Relaxed structures: ScNi6P4

One point defect at a time was put into ScNi6P4: Ni vacancy (4-fold site); Sc-on-Ni antisite (4-fold site); C interstitial. The perfect cell has 33 atoms. Its lattice was held, and the atoms relaxed.

A neutral Ni vacancy (4-fold site) in ScNi6P4 (P-6m2), 33-atom cell, relaxed in r2SCAN:
32
Lattice="-3.276 5.6743 3.4926 -3.276 -5.6743 3.4926 6.5521 0 3.4926" pbc="T T T"
Ni -1.274 -3.02 3.482
Ni 1.277 -3.05 3.499
P -3.289 -1.866 3.508
Sc -0.012 0.007 3.493
Ni 3.279 0.419 3.486
Ni 1.978 2.613 3.503
Ni -2.003 2.651 3.475
P -0.029 3.781 3.477
P -1.471 -4.628 5.244
P 1.487 -4.641 5.239
Ni -3.281 -3.374 5.212
Ni 3.286 -3.375 5.245
P -0.004 -2.086 5.234
Ni 4.59 -1.114 5.214
P -4.74 0.991 5.237
P 1.811 1.059 5.235
P 4.749 1.074 5.223
P -3.288 3.577 5.243
P 3.324 3.61 5.241
Ni -1.314 4.53 5.228
Ni 1.29 4.516 5.233
Ni -1.994 -1.146 5.265
Ni 1.972 -1.127 5.25
P -1.832 1.025 5.255
Ni -0.016 2.256 5.264
Sc -6.472 -0.048 6.936
Ni 1.263 -2.999 6.995
Sc 0.081 -0.045 7.035
Ni -3.323 0.406 6.976
Ni 3.255 0.409 7.003
Ni 2 2.628 6.985
P 0.002 3.782 6.985

A neutral Ni vacancy (4-fold site) in ScNi6P4 (P-6m2), 33-atom cell, relaxed in PBEsol:
32
Lattice="-3.2534 5.6351 3.4856 -3.2534 -5.6351 3.4856 6.5068 0 3.4856" pbc="T T T"
Ni -1.273 -3.003 3.476
Ni 1.275 -3.025 3.493
Sc -0.01 0.006 3.486
Ni 3.257 0.409 3.479
Ni -1.986 2.633 3.475
Ni 1.964 2.604 3.495
P -1.452 -4.582 5.235
P 1.46 -4.6 5.228
Ni 3.269 -3.363 5.236
Ni -3.269 -3.344 5.207
P -0.011 -2.087 5.221
Ni -1.992 -1.132 5.25
Ni 1.96 -1.126 5.233
Ni 4.554 -1.118 5.211
P -4.698 0.96 5.227
P -1.832 1.035 5.241
P 1.817 1.059 5.222
P 4.694 1.069 5.216
Ni -0.008 2.25 5.246
P -3.262 3.532 5.234
P 3.327 3.588 5.229
Ni -1.299 4.501 5.224
Ni 1.294 4.485 5.22
Sc -6.439 -0.043 6.935
Ni 1.258 -2.982 6.975
P -3.285 -1.873 6.952
P 3.233 -1.853 6.99
Sc 0.071 -0.038 7.007
Ni -3.295 0.401 6.967
Ni 3.233 0.403 6.982
Ni 1.983 2.612 6.971
P 0.008 3.752 6.971

A neutral Sc-on-Ni antisite (4-fold site) in ScNi6P4 (P-6m2), 33-atom cell, relaxed in r2SCAN:
33
Lattice="-3.276 5.6743 3.4926 -3.276 -5.6743 3.4926 6.5521 0 3.4926" pbc="T T T"
P -3.115 -1.953 3.436
Ni -3.22 0.447 3.437
Ni -1.207 -3.042 3.455
Ni 1.273 -2.965 3.46
P 3.193 -1.844 3.493
Sc 0.078 -0.045 3.493
Ni 3.204 0.38 3.526
Ni -1.997 2.565 3.549
Ni 2.031 2.566 3.53
P 0.134 3.674 3.549
Ni -1.331 4.527 5.047
P -1.419 -4.667 5.214
P 1.419 -4.602 5.239
Ni -3.196 -3.462 5.24
Ni 3.208 -3.306 5.16
Sc -4.532 -1.166 5.239
Ni -1.876 -1.175 5.238
Ni 4.612 -1.1 5.175
P -1.832 0.994 5.217
P -4.82 1.188 5.206
P -3.278 3.591 5.19
P 0.056 -2.112 5.264
P 1.803 1.043 5.288
P 4.775 1.09 5.261
Ni -0.017 2.23 5.303
P 3.114 3.58 5.272
Ni 1.191 4.549 5.318
Ni 1.966 -1.111 5.431
Sc 3.171 -5.574 6.956
Ni 1.267 -3.148 6.97
Sc -0.139 0.041 7.015
Ni -3.192 0.477 7.001
Ni 1.953 2.656 6.985

A neutral Sc-on-Ni antisite (4-fold site) in ScNi6P4 (P-6m2), 33-atom cell, relaxed in PBEsol:
33
Lattice="-3.2534 5.6351 3.4856 -3.2534 -5.6351 3.4856 6.5068 0 3.4856" pbc="T T T"
P -3.102 -1.939 3.435
Ni -3.2 0.438 3.443
Ni -1.199 -3.018 3.458
Ni 1.267 -2.957 3.451
P 3.169 -1.83 3.486
Sc 0.076 -0.044 3.486
Ni 3.195 0.381 3.52
Ni 2.014 2.547 3.513
Ni -1.979 2.552 3.529
P 0.128 3.656 3.536
Ni -1.321 4.494 5.046
P -1.397 -4.623 5.203
P 1.401 -4.566 5.228
Ni -3.181 -3.431 5.228
Ni 3.189 -3.285 5.154
Sc -4.508 -1.154 5.228
Ni -1.873 -1.165 5.228
Ni 4.571 -1.1 5.17
P -1.828 1.001 5.208
P 4.726 1.083 5.249
P -4.765 1.186 5.2
P -3.259 3.549 5.181
P 0.052 -2.114 5.254
P 1.804 1.048 5.276
Ni -0.016 2.227 5.287
P 3.097 3.533 5.257
Ni 1.186 4.516 5.303
Ni 1.955 -1.103 5.411
Sc 3.149 -5.541 6.943
Ni 1.274 -3.115 6.962
Sc -0.134 0.043 6.999
Ni -3.172 0.454 6.981
Ni 1.931 2.642 6.971

A neutral C interstitial in ScNi6P4 (P-6m2), 33-atom cell, relaxed in r2SCAN:
{"group": "R3", "cell": {"a": 11.349, "c": 10.478}, "sites": [["C", "3a", 0, 0, 0.8903], ["Ni", "9b", 0.0002, 0.8694, 0.3374], ["Ni", "9b", 0.0044, 0.8685, 0.6528], ["Ni", "9b", 0.0074, 0.5378, 0.5091], ["Ni", "9b", 0.1336, 0.799, 0.1715], ["Ni", "9b", 0.1346, 0.1326, 0.0284], ["Ni", "9b", 0.1361, 0.796, 0.497], ["P", "9b", 0, 0.147, 0.8264], ["P", "9b", 0.0015, 0.1532, 0.4988], ["P", "9b", 0.0041, 0.6692, 0.6703], ["P", "9b", 0.1559, 0.0013, 0.1766], ["Sc", "9b", 0.0066, 0.3363, 0.6682]]}

A neutral C interstitial in ScNi6P4 (P-6m2), 33-atom cell, relaxed in PBEsol:
{"group": "R3", "cell": {"a": 11.27, "c": 10.457}, "sites": [["C", "3a", 0, 0, 0.8917], ["Ni", "9b", 0.0037, 0.868, 0.654], ["Ni", "9b", 0.0067, 0.5376, 0.5085], ["Ni", "9b", 0.1311, 0.1311, 0.3374], ["Ni", "9b", 0.133, 0.7986, 0.1716], ["Ni", "9b", 0.1342, 0.1323, 0.0271], ["Ni", "9b", 0.1352, 0.7963, 0.4973], ["P", "9b", 0.0012, 0.1517, 0.4991], ["P", "9b", 0.0042, 0.669, 0.6701], ["P", "9b", 0.1471, 0.0002, 0.8254], ["P", "9b", 0.1546, 0.0012, 0.1769], ["Sc", "9b", 0.0062, 0.3365, 0.6685]]}
